Relaxed structures from a DFT study of K on Hf's site in HfO2 (P21/c)

They can include metastable forms and reference structures, such as a clean host or a free molecule. Learned potentials proposed many of the starting structures, and made any amorphous part.

A periodic cell (Hf23KO48, charge -1), relaxed in HSE06:
72
Lattice="5.9776 -5.1817 -5.2301 5.9776 5.1817 -5.2301 3.3847 0 10.4407" pbc="T T T"
O 8.395 0.762 -7.01
Hf 10.161 -0.245 -6.752
Hf 7.262 2.367 -6.355
O 8.921 -1.895 -5.86
O 10.888 1.203 -5.35
O 6.283 -1.312 -5.12
O 11.297 -1.278 -5.061
O 7.996 1.776 -4.456
Hf 9.776 2.742 -4.233
Hf 9.799 -2.326 -4.025
Hf 6.858 0.225 -3.741
Hf 12.001 0.244 -3.741
O 8.655 -0.726 -3.48
O 7.951 -3.08 -2.952
O 5.278 1.279 -2.754
O 10.452 1.361 -2.754
O 5.125 -3.773 -2.592
O 5.785 -1.277 -2.544
O 10.871 -1.317 -2.489
O 5.58 3.703 -2.412
O 7.91 -4.082 -1.886
O 7.62 0.942 -1.869
O 12.782 0.928 -1.911
O 2.439 0.849 -1.764
Hf 4.186 -0.225 -1.555
Hf 9.31 -0.158 -1.553
Hf 14.448 -0.246 -1.571
Hf 6.425 -2.769 -1.21
Hf 6.39 2.355 -1.102
O 3.03 -1.767 -0.868
O 8.102 -1.592 -0.797
O 8.103 3.559 -0.83
O 10 1.279 -0.159
O 4.831 1.238 -0.108
O 5.371 -1.293 0.045
O 10.43 -1.249 0.096
O 7.225 -3.532 0.652
O 7.202 1.68 0.743
O 12.338 1.663 0.774
Hf 8.866 -2.366 0.987
Hf 8.883 2.812 1.029
K 0.947 0.059 1.379
Hf 6.013 0.187 1.49
Hf 11.116 0.216 1.497
O 3.012 -0.893 1.818
O 7.712 -0.907 1.799
O 7.681 4.247 1.821
O 12.741 -0.946 1.855
O 9.558 -3.849 2.366
O 9.545 1.343 2.44
O 4.535 1.338 2.485
O 10.035 3.854 2.629
O 9.986 -1.335 2.662
O 5.175 -1.314 2.808
O 6.818 0.938 3.365
Hf 3.514 -0.304 3.651
Hf 8.435 -0.22 3.68
Hf 10.569 -2.758 3.956
Hf 5.647 -2.823 4.13
Hf 5.587 2.377 4.136
O 7.309 -1.685 4.464
O 7.126 3.604 4.473
O 9.103 -3.808 4.908
O 4.065 1.235 5.067
O 9.104 1.165 5.089
O 9.426 3.702 5.082
O 4.5 -1.289 5.315
O 6.339 1.682 6.002
Hf 8.094 -2.426 6.319
Hf 8.007 2.81 6.298
Hf 5.15 0.188 6.717
O 6.85 -0.904 7.021

A periodic cell (Hf23KO48, charge -2, atomic moments summing to 0.9 μB), relaxed in HSE06:
72
Lattice="5.9776 -5.1817 -5.2301 5.9776 5.1817 -5.2301 3.3847 0 10.4407" pbc="T T T"
O 8.435 0.838 -7.033
Hf 10.231 -0.213 -6.83
Hf 7.323 -2.804 -6.274
O 9.043 -1.672 -6.095
O 10.877 1.204 -5.325
O 6.196 -1.25 -5.124
O 11.368 -1.249 -5.114
O 8.065 -3.214 -4.464
O 7.999 1.793 -4.408
Hf 9.811 2.656 -4.274
Hf 9.743 -2.323 -4.185
Hf 6.846 0.201 -3.72
Hf 11.996 0.208 -3.696
O 8.632 -0.762 -3.449
O 5.286 1.248 -2.765
O 10.418 1.368 -2.727
O 5.162 -3.741 -2.605
O 5.85 -1.326 -2.526
O 10.887 -1.283 -2.492
O 5.611 3.662 -2.452
O 2.514 0.849 -1.8
O 7.597 0.87 -1.815
O 12.704 0.859 -1.815
Hf 4.236 -0.248 -1.56
O 7.682 -4.312 -1.548
Hf 9.312 -0.204 -1.536
Hf 14.459 -0.207 -1.537
Hf 6.454 -2.839 -1.117
Hf 6.409 2.358 -1.097
O 3.019 -1.738 -0.812
O 8.169 -1.714 -0.819
O 8.163 3.433 -0.843
O 4.867 1.241 -0.13
O 9.973 1.264 -0.125
O 5.36 -1.278 0.072
O 10.441 -1.242 0.12
O 7.167 1.733 0.805
O 12.273 1.724 0.79
O 7.131 -3.387 0.878
Hf 8.881 -2.362 1.093
Hf 8.888 2.809 1.06
K 1.018 0.033 1.471
Hf 5.97 0.242 1.514
Hf 11.11 0.212 1.531
O 12.817 -0.847 1.739
O 7.705 -0.836 1.783
O 7.736 4.328 1.78
O 3.187 -0.86 1.883
O 9.577 -3.864 2.443
O 9.52 1.348 2.473
O 4.455 1.398 2.508
O 9.995 -1.331 2.715
O 10.052 3.846 2.656
O 5.029 -1.282 2.764
O 6.746 0.901 3.393
Hf 8.433 -0.23 3.687
Hf 3.347 -0.145 3.821
Hf 5.561 2.404 4.127
Hf 10.634 2.379 4.092
Hf 5.592 -2.831 4.16
O 7.237 -1.686 4.412
O 7.178 3.525 4.4
O 9.006 -3.825 4.949
O 9.114 1.2 5.085
O 4.043 1.294 5.148
O 9.451 3.743 5.109
O 4.473 -1.241 5.343
O 6.337 1.7 6.002
Hf 8.091 -2.451 6.303
Hf 8.024 2.809 6.27
Hf 5.173 0.211 6.76
O 6.876 -0.912 7.032

A periodic cell (Hf23KO48, charge -3), relaxed in HSE06:
72
Lattice="5.9776 -5.1817 -5.2301 5.9776 5.1817 -5.2301 3.3847 0 10.4407" pbc="T T T"
O 8.429 0.823 -7.032
Hf 10.229 -0.198 -6.796
Hf 7.331 -2.812 -6.278
Hf 7.281 2.381 -6.326
O 9.049 -1.677 -6.092
O 10.877 1.21 -5.299
O 11.365 -1.255 -5.099
O 6.226 -1.246 -5.12
O 8.071 -3.228 -4.474
O 8.023 1.751 -4.428
Hf 9.75 -2.347 -4.182
Hf 9.793 2.786 -4.155
Hf 6.869 0.209 -3.719
Hf 11.98 0.222 -3.695
O 8.636 -0.788 -3.436
O 5.297 1.251 -2.769
O 10.409 1.347 -2.714
O 5.118 -3.715 -2.579
O 5.847 -1.323 -2.516
O 10.887 -1.311 -2.49
O 5.591 3.659 -2.427
O 2.513 0.848 -1.817
O 7.605 0.866 -1.809
O 12.703 0.853 -1.812
Hf 4.232 -0.249 -1.557
O 7.668 -4.304 -1.536
Hf 9.322 -0.208 -1.532
Hf 14.452 -0.215 -1.544
Hf 6.439 -2.85 -1.094
Hf 6.41 2.352 -1.089
O 3.045 -1.745 -0.822
O 8.165 -1.711 -0.811
O 8.149 3.413 -0.814
O 4.87 1.239 -0.136
O 9.982 1.26 -0.121
O 5.358 -1.26 0.088
O 10.454 -1.246 0.115
O 7.167 1.721 0.82
O 12.277 1.744 0.804
O 7.137 -3.381 0.897
Hf 8.899 -2.377 1.076
Hf 8.888 2.807 1.058
K 0.879 0.111 1.483
Hf 5.991 0.194 1.54
Hf 11.124 0.224 1.519
O 12.832 -0.831 1.734
O 7.759 -0.83 1.78
O 7.73 4.324 1.786
O 2.905 -0.929 1.887
O 9.578 -3.874 2.427
O 4.463 1.356 2.486
O 9.536 1.351 2.478
O 10.06 3.849 2.65
O 10.02 -1.345 2.713
O 5.128 -1.344 2.756
O 6.768 0.89 3.408
Hf 3.322 -0.221 3.689
Hf 8.466 -0.232 3.69
Hf 5.599 -2.798 4.136
Hf 5.56 2.377 4.123
O 7.285 -1.69 4.427
O 7.177 3.514 4.401
O 8.995 -3.81 4.925
O 9.116 1.2 5.089
O 4.046 1.272 5.114
O 9.453 3.741 5.107
O 4.471 -1.252 5.317
O 6.334 1.709 6.01
Hf 8.088 -2.431 6.307
Hf 8.028 2.811 6.277
Hf 5.156 0.204 6.73
O 6.879 -0.895 7.017

A periodic cell (Hf23KO48, charge -2, atomic moments summing to 0.9 μB), relaxed in HSE06:
72
Lattice="5.9776 -5.1817 -5.2301 5.9776 5.1817 -5.2301 3.3847 0 10.4407" pbc="T T T"
O 8.432 0.831 -7.032
Hf 10.228 -0.214 -6.824
Hf 7.323 -2.808 -6.271
Hf 7.257 2.378 -6.341
O 9.044 -1.676 -6.094
O 10.872 1.206 -5.318
O 6.195 -1.253 -5.122
O 11.369 -1.251 -5.111
O 8.065 -3.219 -4.463
O 8.003 1.789 -4.403
Hf 9.822 2.665 -4.253
Hf 9.744 -2.33 -4.182
Hf 6.849 0.2 -3.717
Hf 11.996 0.202 -3.692
O 8.632 -0.77 -3.445
O 5.287 1.247 -2.763
O 10.418 1.35 -2.725
O 5.153 -3.739 -2.599
O 5.85 -1.327 -2.524
O 10.887 -1.293 -2.489
O 5.607 3.657 -2.449
O 2.513 0.845 -1.797
O 7.597 0.866 -1.81
O 12.703 0.853 -1.809
Hf 4.235 -0.252 -1.554
O 7.674 -4.315 -1.541
Hf 9.312 -0.208 -1.534
Hf 14.458 -0.211 -1.538
Hf 6.452 -2.838 -1.113
Hf 6.412 2.355 -1.093
O 3.026 -1.745 -0.812
O 8.169 -1.717 -0.815
O 8.162 3.43 -0.836
O 4.87 1.24 -0.128
O 9.971 1.261 -0.123
O 5.363 -1.278 0.073
O 10.44 -1.245 0.124
O 7.166 1.729 0.814
O 12.268 1.726 0.792
O 7.128 -3.39 0.884
Hf 8.879 -2.366 1.096
Hf 8.889 2.804 1.062
K 0.997 0.044 1.477
Hf 5.97 0.236 1.519
Hf 11.108 0.211 1.531
O 12.82 -0.843 1.737
O 7.703 -0.842 1.789
O 7.737 4.324 1.782
O 3.146 -0.853 1.875
O 9.575 -3.867 2.445
O 9.519 1.345 2.477
O 4.453 1.389 2.513
O 4.985 -1.306 2.735
O 9.993 -1.335 2.717
O 10.055 3.843 2.657
O 6.738 0.888 3.4
Hf 8.436 -0.232 3.691
Hf 3.344 -0.151 3.817
Hf 5.559 2.399 4.131
Hf 5.586 -2.831 4.156
O 7.236 -1.69 4.412
O 7.18 3.517 4.399
O 9.003 -3.828 4.95
O 9.116 1.198 5.089
O 4.037 1.287 5.149
O 9.451 3.742 5.111
O 4.476 -1.243 5.34
O 6.333 1.7 6.008
Hf 8.087 -2.451 6.305
Hf 8.022 2.803 6.273
Hf 5.171 0.208 6.763
O 6.877 -0.913 7.034

A periodic cell (Hf23KO48, atomic moments summing to 0.9 μB), relaxed in HSE06:
72
Lattice="5.9776 -5.1817 -5.2301 5.9776 5.1817 -5.2301 3.3847 0 10.4407" pbc="T T T"
O 8.406 0.776 -7.024
Hf 10.152 -0.244 -6.767
O 8.936 -1.873 -5.865
O 10.837 1.226 -5.3
O 6.289 -1.33 -5.106
O 11.342 -1.242 -5.096
O 7.991 1.746 -4.449
Hf 9.721 2.747 -4.179
Hf 9.919 -2.303 -4.099
Hf 6.854 0.2 -3.738
Hf 12.006 0.25 -3.717
O 8.645 -0.822 -3.442
O 7.979 -3.125 -3.089
O 5.289 1.263 -2.761
O 10.443 1.357 -2.726
O 5.163 -3.78 -2.547
O 5.773 -1.289 -2.524
O 10.908 -1.302 -2.504
O 5.572 3.69 -2.423
O 7.972 -3.876 -2.001
O 7.644 0.933 -1.882
O 12.806 0.959 -1.929
O 2.443 0.865 -1.775
Hf 4.163 -0.207 -1.56
Hf 14.447 -0.248 -1.567
Hf 9.314 -0.185 -1.542
Hf 6.279 -2.722 -1.087
Hf 6.429 2.356 -1.131
O 3.02 -1.752 -0.833
O 8.065 -1.622 -0.809
O 8.123 3.579 -0.832
O 4.856 1.261 -0.125
O 10.012 1.27 -0.143
O 5.331 -1.281 0.084
O 10.405 -1.265 0.084
O 7.237 -3.581 0.594
O 7.208 1.687 0.731
O 12.359 1.642 0.772
Hf 8.862 -2.378 0.983
Hf 8.888 2.814 1.041
K 0.894 0.014 1.383
Hf 6.038 0.208 1.496
Hf 11.109 0.212 1.496
O 7.696 -0.93 1.799
O 7.681 4.243 1.832
O 12.731 -0.962 1.863
O 2.954 -0.882 1.873
O 9.562 -3.844 2.359
O 9.542 1.346 2.443
O 4.54 1.353 2.466
O 10.037 3.859 2.636
O 9.979 -1.325 2.66
O 5.163 -1.312 2.814
O 6.819 0.944 3.352
Hf 3.57 -0.316 3.671
Hf 8.434 -0.224 3.684
Hf 10.568 -2.749 3.947
Hf 5.651 -2.833 4.144
Hf 5.594 2.387 4.129
Hf 10.642 2.36 4.084
O 7.307 -1.677 4.485
O 7.111 3.623 4.486
O 9.12 -3.812 4.918
O 4.042 1.233 5.041
O 9.108 1.147 5.088
O 9.414 3.681 5.08
O 4.513 -1.296 5.325
O 6.33 1.667 5.984
Hf 8.089 -2.427 6.323
Hf 7.995 2.791 6.295
Hf 5.144 0.184 6.717
O 6.841 -0.914 7.036

A periodic cell (Hf23KO48, charge +1), relaxed in DD-RSH-CAM:
72
Lattice="5.9776 -5.1817 -5.2301 5.9776 5.1817 -5.2301 3.3847 0 10.4407" pbc="T T T"
O 8.431 0.837 -7.03
Hf 10.199 -0.229 -6.873
O 8.975 -1.759 -5.888
O 10.939 1.151 -5.342
O 6.14 -1.18 -5.169
O 11.381 -1.255 -5.079
O 6.85 -3.476 -4.61
O 8.009 1.728 -4.448
Hf 9.825 2.499 -4.427
Hf 4.721 -2.39 -4.066
Hf 9.943 -2.227 -4.119
Hf 6.832 0.185 -3.739
Hf 12.074 0.248 -3.674
O 8.572 -0.932 -3.402
O 5.311 1.23 -2.76
O 10.531 1.412 -2.753
O 5.093 -3.765 -2.566
O 5.847 -1.326 -2.524
O 10.905 -1.246 -2.497
O 5.598 3.673 -2.465
O 7.65 0.921 -1.889
O 7.78 -4.154 -1.801
O 2.524 0.919 -1.775
O 12.834 0.93 -1.844
Hf 4.234 -0.233 -1.53
Hf 9.301 -0.197 -1.533
Hf 6.482 -2.837 -1.17
Hf 6.437 2.347 -1.133
O 8.134 -1.634 -0.782
O 8.093 3.563 -0.82
O 2.944 -1.65 -0.714
O 4.851 1.273 -0.126
O 9.998 1.298 -0.148
O 5.345 -1.305 0.078
O 10.416 -1.206 0.119
O 7.23 -3.485 0.748
O 7.208 1.695 0.712
O 12.337 1.666 0.767
Hf 8.906 2.805 1.037
Hf 8.864 -2.314 1.068
K 1.505 -0.422 1.459
Hf 11.1 0.235 1.519
Hf 6.013 0.285 1.467
O 7.639 -0.883 1.838
O 12.704 -0.968 1.853
O 7.718 4.24 1.857
O 3.752 -1.175 2.217
O 9.603 -3.822 2.435
O 9.532 1.362 2.446
O 4.432 1.418 2.457
O 9.947 -1.27 2.697
O 10.046 3.847 2.678
O 5.041 -1.123 2.872
O 6.748 0.988 3.326
Hf 8.384 -0.19 3.701
Hf 8.486 4.868 3.66
Hf 3.32 -0.053 3.927
Hf 10.683 -2.692 3.971
Hf 5.575 2.423 4.146
Hf 10.601 2.36 4.077
Hf 5.651 -2.863 4.2
O 7.188 -1.617 4.487
O 7.138 3.592 4.481
O 9.084 -3.764 4.976
O 9.094 1.249 5.07
O 4.051 1.354 5.149
O 9.434 3.763 5.126
O 4.444 -1.207 5.398
O 6.358 1.653 5.964
Hf 8.009 2.801 6.283
Hf 5.188 0.22 6.784
O 6.86 -0.939 7.119

A periodic cell (Hf23KO48, charge -1), relaxed in DD-RSH-CAM:
72
Lattice="5.9776 -5.1817 -5.2301 5.9776 5.1817 -5.2301 3.3847 0 10.4407" pbc="T T T"
O 8.402 0.777 -7.036
Hf 10.15 -0.242 -6.751
Hf 7.262 2.37 -6.35
O 8.91 -1.888 -5.847
O 10.901 1.201 -5.361
O 6.27 -1.316 -5.112
O 11.277 -1.27 -5.055
O 8.023 1.741 -4.484
Hf 9.777 2.732 -4.237
Hf 9.796 -2.321 -4.022
Hf 6.859 0.225 -3.749
Hf 12.007 0.245 -3.744
O 8.645 -0.734 -3.468
O 7.974 -3.083 -2.952
O 5.289 1.273 -2.768
O 10.477 1.365 -2.76
O 5.134 -3.771 -2.595
O 5.779 -1.277 -2.541
O 10.848 -1.331 -2.482
O 5.554 3.7 -2.407
O 7.932 -4.057 -1.893
O 12.79 0.926 -1.917
O 7.619 0.952 -1.881
O 2.457 0.867 -1.792
Hf 14.442 -0.252 -1.56
Hf 4.185 -0.227 -1.563
Hf 9.302 -0.161 -1.552
Hf 6.429 -2.767 -1.211
Hf 6.391 2.353 -1.104
O 3.015 -1.737 -0.842
O 8.09 -1.576 -0.791
O 8.092 3.574 -0.808
O 10.01 1.281 -0.172
O 4.848 1.231 -0.128
O 5.365 -1.302 0.057
O 10.41 -1.243 0.103
O 7.228 -3.533 0.641
O 7.201 1.679 0.729
O 12.338 1.661 0.753
Hf 8.865 -2.361 0.988
Hf 8.877 2.818 1.034
K 0.953 0.056 1.395
Hf 6.025 0.187 1.489
Hf 11.114 0.227 1.49
O 7.713 -0.915 1.812
O 7.686 4.248 1.839
O 2.982 -0.964 1.874
O 12.721 -0.953 1.861
O 9.58 -3.835 2.356
O 9.553 1.358 2.428
O 4.55 1.33 2.464
O 9.977 -1.328 2.675
O 10.032 3.868 2.65
O 5.173 -1.297 2.826
O 6.826 0.941 3.351
Hf 3.514 -0.313 3.66
Hf 8.435 -0.223 3.684
Hf 10.571 -2.757 3.948
Hf 5.652 -2.823 4.122
Hf 5.589 2.368 4.128
O 7.304 -1.676 4.47
O 7.118 3.605 4.486
O 9.121 -3.81 4.908
O 4.077 1.233 5.054
O 9.128 1.163 5.076
O 9.413 3.693 5.101
O 4.487 -1.291 5.33
O 6.345 1.669 5.978
Hf 8.087 -2.423 6.315
Hf 7.989 2.811 6.302
Hf 5.149 0.191 6.716
O 6.842 -0.917 7.029

A periodic cell (Hf23KO48, charge -2, atomic moments summing to 0.9 μB), relaxed in DD-RSH-CAM:
72
Lattice="5.9776 -5.1817 -5.2301 5.9776 5.1817 -5.2301 3.3847 0 10.4407" pbc="T T T"
O 8.446 0.87 -7.071
Hf 10.217 -0.21 -6.831
Hf 7.335 -2.808 -6.276
O 9.029 -1.63 -6.065
O 10.892 1.209 -5.331
O 6.181 -1.257 -5.111
O 11.357 -1.246 -5.109
O 8.104 -3.245 -4.498
O 8.024 1.767 -4.436
Hf 9.821 2.657 -4.275
Hf 9.746 -2.314 -4.183
Hf 6.85 0.204 -3.725
Hf 12.006 0.21 -3.693
O 8.614 -0.784 -3.429
O 5.298 1.236 -2.775
O 10.448 1.367 -2.742
O 5.163 -3.736 -2.603
O 5.847 -1.319 -2.515
O 10.866 -1.271 -2.481
O 5.581 3.656 -2.449
O 7.616 0.911 -1.852
O 2.541 0.875 -1.829
O 12.731 0.888 -1.837
O 7.713 -4.265 -1.582
Hf 4.237 -0.257 -1.554
Hf 9.301 -0.198 -1.536
Hf 14.454 -0.214 -1.532
Hf 6.465 -2.834 -1.119
Hf 6.409 2.353 -1.1
O 3.005 -1.716 -0.785
O 8.149 -1.674 -0.79
O 8.126 3.475 -0.811
O 4.886 1.236 -0.145
O 9.983 1.272 -0.14
O 5.354 -1.285 0.08
O 10.422 -1.238 0.133
O 7.186 1.694 0.778
O 12.291 1.691 0.754
O 7.152 -3.411 0.857
Hf 8.879 -2.357 1.097
Hf 8.878 2.808 1.061
K 1.01 0.03 1.47
Hf 5.974 0.236 1.521
Hf 11.103 0.219 1.52
O 7.688 -0.87 1.825
O 12.784 -0.874 1.761
O 7.713 4.288 1.821
O 3.163 -0.889 1.907
O 9.59 -3.869 2.426
O 9.527 1.349 2.46
O 4.484 1.402 2.497
O 9.983 -1.334 2.73
O 10.042 3.848 2.672
O 5.008 -1.273 2.774
O 6.767 0.921 3.379
Hf 8.429 -0.241 3.698
Hf 3.346 -0.148 3.822
Hf 5.594 -2.829 4.146
Hf 5.564 2.403 4.12
Hf 10.635 2.376 4.092
O 7.231 -1.679 4.439
O 7.154 3.551 4.435
O 9.03 -3.825 4.941
O 9.139 1.192 5.076
O 4.048 1.297 5.128
O 9.43 3.726 5.118
O 4.452 -1.235 5.362
O 6.343 1.675 5.972
Hf 8.086 -2.453 6.305
Hf 8.003 2.802 6.275
Hf 5.175 0.212 6.76
O 6.866 -0.938 7.057

A periodic cell (Hf23KO48, charge -3), relaxed in DD-RSH-CAM:
72
Lattice="5.9776 -5.1817 -5.2301 5.9776 5.1817 -5.2301 3.3847 0 10.4407" pbc="T T T"
O 8.44 0.855 -7.071
Hf 10.216 -0.192 -6.796
Hf 7.343 -2.814 -6.285
Hf 7.283 2.376 -6.327
O 9.032 -1.629 -6.058
O 10.905 1.207 -5.305
O 6.208 -1.254 -5.107
O 11.356 -1.252 -5.095
O 8.112 -3.256 -4.511
O 8.054 1.714 -4.459
Hf 9.755 -2.33 -4.181
Hf 9.795 2.783 -4.154
Hf 6.871 0.209 -3.726
Hf 11.988 0.228 -3.693
O 8.614 -0.81 -3.412
O 5.31 1.238 -2.781
O 10.434 1.35 -2.721
O 5.131 -3.718 -2.584
O 5.841 -1.319 -2.504
O 10.866 -1.305 -2.476
O 5.565 3.654 -2.425
O 2.538 0.877 -1.848
O 7.624 0.907 -1.849
O 12.728 0.884 -1.835
O 7.704 -4.246 -1.571
Hf 4.23 -0.256 -1.555
Hf 9.313 -0.205 -1.529
Hf 14.446 -0.222 -1.542
Hf 6.445 -2.842 -1.09
Hf 6.407 2.344 -1.092
O 3.024 -1.715 -0.788
O 8.144 -1.669 -0.776
O 8.11 3.457 -0.779
O 4.881 1.237 -0.152
O 9.99 1.268 -0.137
O 5.34 -1.257 0.104
O 10.438 -1.241 0.129
O 7.19 1.684 0.791
O 12.298 1.708 0.767
O 7.157 -3.4 0.88
Hf 8.899 -2.371 1.083
Hf 8.88 2.809 1.062
K 0.884 0.106 1.478
Hf 5.999 0.196 1.542
Hf 11.118 0.231 1.51
O 7.74 -0.862 1.818
O 12.799 -0.862 1.757
O 7.706 4.287 1.826
O 2.879 -0.981 1.931
O 9.593 -3.882 2.407
O 4.488 1.361 2.474
O 9.542 1.351 2.463
O 10.007 -1.347 2.727
O 10.051 3.853 2.666
O 5.109 -1.329 2.765
O 6.785 0.908 3.39
Hf 3.315 -0.22 3.698
Hf 8.461 -0.242 3.697
Hf 5.603 -2.797 4.127
Hf 5.565 2.373 4.117
O 7.269 -1.675 4.445
O 7.158 3.537 4.435
O 9.019 -3.808 4.91
O 9.143 1.193 5.079
O 4.06 1.276 5.099
O 9.435 3.723 5.117
O 4.451 -1.254 5.331
O 6.345 1.677 5.978
Hf 8.082 -2.433 6.305
Hf 8.007 2.803 6.281
Hf 5.157 0.203 6.726
O 6.863 -0.929 7.043

A periodic cell (Hf23KO48, charge -2, atomic moments summing to 0.9 μB), relaxed in DD-RSH-CAM:
72
Lattice="5.9776 -5.1817 -5.2301 5.9776 5.1817 -5.2301 3.3847 0 10.4407" pbc="T T T"
O 8.439 0.862 -7.066
Hf 10.214 -0.21 -6.827
Hf 7.333 -2.812 -6.272
Hf 7.258 2.376 -6.338
O 9.027 -1.631 -6.061
O 10.889 1.209 -5.324
O 6.179 -1.258 -5.108
O 11.355 -1.248 -5.106
O 8.102 -3.249 -4.496
O 8.03 1.765 -4.429
Hf 9.834 2.662 -4.256
Hf 9.745 -2.32 -4.18
Hf 6.853 0.204 -3.721
Hf 12.005 0.204 -3.691
O 8.614 -0.79 -3.426
O 5.299 1.234 -2.773
O 10.446 1.351 -2.736
O 5.153 -3.734 -2.597
O 5.846 -1.32 -2.512
O 10.865 -1.284 -2.479
O 5.577 3.654 -2.444
O 2.539 0.873 -1.826
O 7.616 0.906 -1.846
O 12.728 0.879 -1.832
O 7.71 -4.267 -1.576
Hf 4.234 -0.259 -1.551
Hf 9.301 -0.204 -1.533
Hf 14.454 -0.218 -1.528
Hf 6.461 -2.837 -1.115
Hf 6.408 2.352 -1.099
O 3.013 -1.722 -0.783
O 8.146 -1.678 -0.784
O 8.129 3.47 -0.808
O 4.887 1.235 -0.143
O 9.982 1.268 -0.138
O 5.356 -1.282 0.083
O 10.422 -1.242 0.136
O 7.186 1.693 0.783
O 12.285 1.691 0.759
O 7.147 -3.411 0.865
Hf 8.878 -2.361 1.101
Hf 8.88 2.804 1.064
K 0.983 0.043 1.476
Hf 5.978 0.233 1.524
Hf 11.102 0.216 1.522
O 7.687 -0.873 1.828
O 12.784 -0.875 1.761
O 7.715 4.285 1.823
O 3.119 -0.877 1.888
O 9.587 -3.875 2.427
O 9.525 1.345 2.463
O 4.483 1.391 2.499
O 4.97 -1.299 2.745
O 9.981 -1.339 2.732
O 10.044 3.845 2.673
O 6.763 0.911 3.384
Hf 8.433 -0.244 3.702
Hf 3.344 -0.151 3.818
Hf 5.593 -2.831 4.146
Hf 5.562 2.397 4.123
O 7.23 -1.683 4.438
O 7.159 3.537 4.433
O 9.025 -3.825 4.941
O 9.142 1.19 5.081
O 4.044 1.289 5.131
O 9.433 3.724 5.122
O 4.456 -1.239 5.356
O 6.34 1.673 5.977
Hf 8.082 -2.454 6.306
Hf 8.006 2.799 6.279
Hf 5.174 0.208 6.764
O 6.866 -0.939 7.058

A periodic cell (Hf23KO48, atomic moments summing to 0.9 μB), relaxed in DD-RSH-CAM:
72
Lattice="5.9776 -5.1817 -5.2301 5.9776 5.1817 -5.2301 3.3847 0 10.4407" pbc="T T T"
O 8.403 0.785 -7.048
Hf 10.14 -0.241 -6.774
Hf 7.256 2.365 -6.35
O 8.921 -1.867 -5.853
O 10.855 1.224 -5.31
O 6.279 -1.333 -5.092
O 11.322 -1.235 -5.091
O 8.018 1.713 -4.473
Hf 9.721 2.739 -4.187
Hf 9.919 -2.292 -4.101
Hf 6.859 0.197 -3.743
Hf 12.013 0.255 -3.72
O 8.645 -0.817 -3.439
O 7.999 -3.163 -3.094
O 5.301 1.251 -2.773
O 10.47 1.369 -2.733
O 5.153 -3.777 -2.555
O 5.768 -1.294 -2.517
O 10.899 -1.305 -2.503
O 5.549 3.683 -2.416
O 7.981 -3.882 -2.002
O 7.64 0.935 -1.889
O 12.818 0.961 -1.933
O 2.46 0.889 -1.796
Hf 14.445 -0.255 -1.556
Hf 4.157 -0.207 -1.565
Hf 9.302 -0.189 -1.547
Hf 6.28 -2.721 -1.088
Hf 6.428 2.35 -1.136
O 3.002 -1.726 -0.808
O 8.055 -1.612 -0.803
O 8.112 3.585 -0.814
O 10.017 1.261 -0.157
O 4.861 1.259 -0.138
O 5.331 -1.289 0.094
O 10.383 -1.263 0.083
O 7.251 -3.589 0.586
O 7.204 1.692 0.72
O 12.352 1.646 0.756
Hf 8.855 -2.368 0.982
Hf 8.883 2.821 1.043
K 0.896 0.008 1.39
Hf 6.043 0.209 1.497
Hf 11.104 0.222 1.489
O 7.701 -0.924 1.807
O 7.692 4.25 1.846
O 12.713 -0.962 1.861
O 2.943 -0.931 1.912
O 9.584 -3.823 2.352
O 9.551 1.365 2.433
O 4.555 1.353 2.453
O 9.967 -1.313 2.675
O 10.039 3.878 2.655
O 5.165 -1.296 2.837
O 6.824 0.942 3.343
Hf 3.57 -0.33 3.68
Hf 8.43 -0.224 3.69
Hf 10.569 -2.744 3.946
Hf 5.655 -2.836 4.139
Hf 5.595 2.377 4.123
O 7.306 -1.672 4.49
O 7.109 3.614 4.489
O 9.135 -3.812 4.912
O 4.06 1.224 5.038
O 9.128 1.145 5.079
O 9.399 3.669 5.095
O 4.504 -1.302 5.338
O 6.334 1.661 5.968
Hf 8.081 -2.425 6.322
Hf 7.981 2.795 6.302
Hf 5.145 0.189 6.72
O 6.837 -0.92 7.045
